Computed properties of Sb2OSeTe (R3m)

This crystal was built from Bi2OSeTe (R3m; itself made from Sb2SeTe2 by substitution) by replacing Bi by Sb.

How was it computed?
PBE+D3(BJ): plane-wave DFT (VASP), gave the structure

Computing times, on virtual CPUs of a shared server
Method | k-points | One run
PBE+D3(BJ) (VASP) | 10×10×10 | 2.2 min on 1 CPU
r2SCAN+rVV10 (VASP) | 10×10×10 | 6.2 min on 2 CPUs
One run is the wall time to compute the 5-atom cell from scratch, at fixed geometry with those k-points, plus any analysis of its bands, orbitals and charges, which differs between methods.

A machine-learned potential finds that this structure, once disturbed, distorts and gains at least 88 meV per atom. Spin-orbit coupling is left out of the properties listed below, though the crystal holds Te.

Where are the atoms?
The crystal is trigonal (R3m). Its primitive cell in fractional coordinates:
a, b, c = 3.89, 3.89, 9.132 Å; α, β, γ = 102.3°, 90°, 120°
O 0.7302 0.4605 0.1907
Se 0.4904 0.9809 0.4713
Te 0.2996 0.5993 0.8989
Sb 0.8955 0.791 0.6865
Sb 0.0842 0.1684 0.2526

What does the calculation predict?
Property | PBE+D3(BJ)
Band gap (eV) | 0.10
Formation energy (eV/atom) | −0.394
Volume per atom (Å³) | 23.19